Crystal record: Co2Ni7Cu19 (P4mm)

The starting structure is that of PdCu3 (P4mm), with Pd replaced by Ni, and the Cu on one of its sites replaced by Co.

Method
VASP relaxed the atoms and the lattice in PBE, with PBE PAW potentials (Co, Ni_pv, Cu), a 520 eV cutoff, Gaussian smearing of 0.1 eV and 8×8×1 k-points along the computed cell's own vectors. The spins are collinear and spin–orbit coupling is left out, so no moment has an orbital part. An atom's moment is the part within a sphere round it, so the atoms' moments needn't add up to the cell's. In a test, such moments on V to Ni lay typically 0.2 to 0.4 μB from measured ordered moments.

Computing times, on virtual CPUs of a shared server
Method | k-points | Work | Runs | Total CPU time
PBE (VASP) | 8×8×1 | 1 cell of 28 atoms, relaxed | 4 | 10 h
A total includes any relaxation, mostly from another method's geometry, and further runs for band edges, spin states, other properties or references, whose cells and meshes can differ.

The PBE formation energy is against the pure elements, each relaxed by the same method, and has no fitted corrections. In a test on known compounds, such values lay typically 0.05 eV per atom from measured enthalpies, and over 0.18 in one case of ten.

Structure
The crystal is tetragonal (P4mm). Its 28-atom cell in POSCAR format:
Co2Ni7Cu19
1.0
3.5845 0 0
0 3.5845 0
0 0 25.1413
Co Ni Cu
2 7 19
Direct
0 0.5 0.9266
0.5 0 0.9266
0 0 0.4272
0 0 0.1401
0.5 0.5 0.713
0.5 0.5 0.8584
0.5 0.5 0.5695
0 0 0.9948
0 0 0.2839
0.5 0.5 0.9973
0.5 0.5 0.2836
0 0.5 0.6413
0.5 0 0.6413
0 0 0.5698
0.5 0 0.7845
0 0.5 0.3554
0.5 0 0.212
0 0.5 0.4984
0.5 0 0.0687
0 0.5 0.0687
0 0 0.7129
0.5 0 0.3554
0 0.5 0.212
0.5 0.5 0.1404
0 0 0.8559
0.5 0 0.4984
0 0.5 0.7845
0.5 0.5 0.4269

Spin moments in μB, in the same order of atoms:
PBE: 1.69 1.69 −0.01 −0.02 −0.02 0.47 −0.02 0.48 −0.02 0.04 0.01 0.00 0.00 0.00 −0.01 0.00 0.00 0.00 −0.01 −0.01 0.00 0.00 0.00 0.00 0.04 0.00 −0.01 0.00

Results
Property | Method and value
Net spin moment of the 28-atom cell | PBE gives 4.16 μB
Formation energy | PBE gives 0.025 eV/atom
Volume | PBE gives 11.54 Å³ per atom

In PBE the state given has parallel spins, and no gap or one of under 0.1 eV. Its spins started with sizes of 2.5 μB on Co and 1.5 μB on Ni. The crystal was first relaxed from a start with parallel spins, and two other patterns of signs were then tried at that geometry. Both ended with much the same moments as the first. An order that wasn't tried may lie lower. The relaxation kept the symmetry of the atoms and their starting spins. Any distortions of under 0.02 Å were then averaged out.

As the formation energy is positive, the crystal is unstable against its elements in this method.